Relaxed structures: Cd3ZnS3Se

A uniaxial stress strained Cd3ZnS3Se along [010]. Positive strain is tensile. Indices refer to the conventional cell of the ordered crystal (Pm). The atoms and the rest of the lattice relaxed, so that the only stress is the imposed one.

Cd3ZnS3Se (Pm), relaxed in LDA (SIESTA):
{"group": "Pm", "cell": {"a": 6.575, "b": 4.037, "c": 6.969, "beta": 90.33}, "sites": [["Cd", "1a", 0.4955, 0, 0.6583], ["Cd", "1b", 0.5102, 0.5, 0.1693], ["Cd", "1b", 0.9957, 0.5, 0.827], ["S", "1a", 0.1172, 0, 0.6531], ["S", "1a", 0.6462, 0, 0.3329], ["S", "1b", 0.6175, 0.5, 0.8297], ["Se", "1b", 0.1149, 0.5, 0.1847], ["Zn", "1a", 0.9948, 0, 0.345]]}

Cd3ZnS3Se (Pm), +0.75% uniaxial strain along [010], relaxed in r2SCAN (VASP):
{"group": "Pm", "cell": {"a": 6.709, "b": 4.15, "c": 7.119, "beta": 90.22}, "sites": [["Cd", "1a", 0.4961, 0, 0.6596], ["Cd", "1b", 0.5101, 0.5, 0.1714], ["Cd", "1b", 0.9969, 0.5, 0.8271], ["S", "1a", 0.1159, 0, 0.6509], ["S", "1a", 0.6471, 0, 0.333], ["S", "1b", 0.6168, 0.5, 0.8302], ["Se", "1b", 0.1142, 0.5, 0.1852], ["Zn", "1a", 0.995, 0, 0.3428]]}

Cd3ZnS3Se (Pm), +0.75% uniaxial strain along [010], relaxed in PBEsol (VASP):
{"group": "Pm", "cell": {"a": 6.659, "b": 4.119, "c": 7.059, "beta": 90.18}, "sites": [["Cd", "1a", 0.4959, 0, 0.6598], ["Cd", "1b", 0.5103, 0.5, 0.1715], ["Cd", "1b", 0.9961, 0.5, 0.8266], ["S", "1a", 0.1163, 0, 0.6518], ["S", "1a", 0.6466, 0, 0.333], ["S", "1b", 0.6167, 0.5, 0.83], ["Se", "1b", 0.1145, 0.5, 0.1844], ["Zn", "1a", 0.9957, 0, 0.3429]]}

Cd3ZnS3Se (Pm), +0.75% uniaxial strain along [010], relaxed in LDA (SIESTA):
{"group": "Pm", "cell": {"a": 6.564, "b": 4.067, "c": 6.941, "beta": 90.39}, "sites": [["Cd", "1a", 0.4959, 0, 0.6575], ["Cd", "1b", 0.5107, 0.5, 0.1686], ["Cd", "1b", 0.9962, 0.5, 0.8277], ["S", "1a", 0.1167, 0, 0.6555], ["S", "1a", 0.6458, 0, 0.3305], ["S", "1b", 0.6171, 0.5, 0.8273], ["Se", "1b", 0.1147, 0.5, 0.1872], ["Zn", "1a", 0.995, 0, 0.3458]]}

Cd3ZnS3Se (Pm), +1.5% uniaxial strain along [010], relaxed in r2SCAN (VASP):
{"group": "Pm", "cell": {"a": 6.697, "b": 4.181, "c": 7.094, "beta": 90.24}, "sites": [["Cd", "1a", 0.4965, 0, 0.6597], ["Cd", "1b", 0.5106, 0.5, 0.1714], ["Cd", "1b", 0.9974, 0.5, 0.827], ["S", "1a", 0.1154, 0, 0.6525], ["S", "1a", 0.6466, 0, 0.3313], ["S", "1b", 0.6164, 0.5, 0.8285], ["Se", "1b", 0.1139, 0.5, 0.1867], ["Zn", "1a", 0.9951, 0, 0.3429]]}

Cd3ZnS3Se (Pm), +1.5% uniaxial strain along [010], relaxed in PBEsol (VASP):
{"group": "Pm", "cell": {"a": 6.648, "b": 4.15, "c": 7.034, "beta": 90.2}, "sites": [["Cd", "1a", 0.4963, 0, 0.6598], ["Cd", "1b", 0.5107, 0.5, 0.1713], ["Cd", "1b", 0.9967, 0.5, 0.8267], ["S", "1a", 0.1158, 0, 0.6535], ["S", "1a", 0.6461, 0, 0.3311], ["S", "1b", 0.6163, 0.5, 0.8281], ["Se", "1b", 0.1142, 0.5, 0.1862], ["Zn", "1a", 0.9958, 0, 0.3432]]}

Cd3ZnS3Se (Pm), +1.5% uniaxial strain along [010], relaxed in LDA (SIESTA):
{"group": "Pm", "cell": {"a": 6.552, "b": 4.098, "c": 6.912, "beta": 90.44}, "sites": [["Cd", "1a", 0.4961, 0, 0.6569], ["Cd", "1b", 0.5112, 0.5, 0.1679], ["Cd", "1b", 0.9966, 0.5, 0.8283], ["S", "1a", 0.1161, 0, 0.6579], ["S", "1a", 0.6455, 0, 0.328], ["S", "1b", 0.6166, 0.5, 0.8248], ["Se", "1b", 0.1147, 0.5, 0.1897], ["Zn", "1a", 0.9952, 0, 0.3465]]}

Cd3ZnS3Se (Pm), +2.25% uniaxial strain along [010], relaxed in r2SCAN (VASP):
{"group": "Pm", "cell": {"a": 6.685, "b": 4.212, "c": 7.068, "beta": 90.27}, "sites": [["Cd", "1a", 0.497, 0, 0.6596], ["Cd", "1b", 0.5111, 0.5, 0.1712], ["Cd", "1b", 0.9979, 0.5, 0.8271], ["S", "1a", 0.115, 0, 0.6542], ["S", "1a", 0.6462, 0, 0.3294], ["S", "1b", 0.616, 0.5, 0.8266], ["Se", "1b", 0.1137, 0.5, 0.1885], ["Zn", "1a", 0.9952, 0, 0.3434]]}

Cd3ZnS3Se (Pm), +2.25% uniaxial strain along [010], relaxed in PBEsol (VASP):
{"group": "Pm", "cell": {"a": 6.636, "b": 4.181, "c": 7.008, "beta": 90.22}, "sites": [["Cd", "1a", 0.4967, 0, 0.6597], ["Cd", "1b", 0.5112, 0.5, 0.1711], ["Cd", "1b", 0.9973, 0.5, 0.8269], ["S", "1a", 0.1154, 0, 0.6552], ["S", "1a", 0.6457, 0, 0.3293], ["S", "1b", 0.616, 0.5, 0.8264], ["Se", "1b", 0.114, 0.5, 0.188], ["Zn", "1a", 0.9958, 0, 0.3434]]}

Cd3ZnS3Se (Pm), +2.25% uniaxial strain along [010], relaxed in LDA (SIESTA):
{"group": "Pm", "cell": {"a": 6.54, "b": 4.128, "c": 6.882, "beta": 90.49}, "sites": [["Cd", "1a", 0.4965, 0, 0.6559], ["Cd", "1b", 0.5116, 0.5, 0.167], ["Cd", "1b", 0.9972, 0.5, 0.8291], ["S", "1a", 0.1157, 0, 0.6606], ["S", "1a", 0.6451, 0, 0.3253], ["S", "1b", 0.6162, 0.5, 0.8221], ["Se", "1b", 0.1144, 0.5, 0.1925], ["Zn", "1a", 0.9953, 0, 0.3475]]}

Cd3ZnS3Se (Pm), +2.25% uniaxial strain along [010], other dimensions held, relaxed in r2SCAN (VASP):
{"group": "Pm", "cell": {"a": 6.72, "b": 4.212, "c": 7.144, "beta": 90.2}, "sites": [["Cd", "1a", 0.4972, 0, 0.6602], ["Cd", "1b", 0.5113, 0.5, 0.1715], ["Cd", "1b", 0.9977, 0.5, 0.8267], ["S", "1a", 0.1152, 0, 0.6522], ["S", "1a", 0.646, 0, 0.3315], ["S", "1b", 0.6161, 0.5, 0.8286], ["Se", "1b", 0.1136, 0.5, 0.1863], ["Zn", "1a", 0.9951, 0, 0.343]]}

Cd3ZnS3Se (Pm), +2.25% uniaxial strain along [010], other dimensions held, relaxed in PBEsol (VASP):
{"group": "Pm", "cell": {"a": 6.671, "b": 4.181, "c": 7.084, "beta": 90.17}, "sites": [["Cd", "1a", 0.497, 0, 0.6603], ["Cd", "1b", 0.5113, 0.5, 0.1715], ["Cd", "1b", 0.997, 0.5, 0.8262], ["S", "1a", 0.1156, 0, 0.6532], ["S", "1a", 0.6455, 0, 0.3314], ["S", "1b", 0.6161, 0.5, 0.8284], ["Se", "1b", 0.1138, 0.5, 0.1858], ["Zn", "1a", 0.9957, 0, 0.3433]]}

Cd3ZnS3Se (Pm), +2.25% uniaxial strain along [010], other dimensions held, relaxed in LDA (SIESTA):
{"group": "Pm", "cell": {"a": 6.574, "b": 4.128, "c": 6.969, "beta": 90.33}, "sites": [["Cd", "1a", 0.497, 0, 0.6578], ["Cd", "1b", 0.5118, 0.5, 0.1685], ["Cd", "1b", 0.9972, 0.5, 0.8275], ["S", "1a", 0.1158, 0, 0.6569], ["S", "1a", 0.6447, 0, 0.3288], ["S", "1b", 0.6163, 0.5, 0.8256], ["Se", "1b", 0.1139, 0.5, 0.1887], ["Zn", "1a", 0.9952, 0, 0.3463]]}
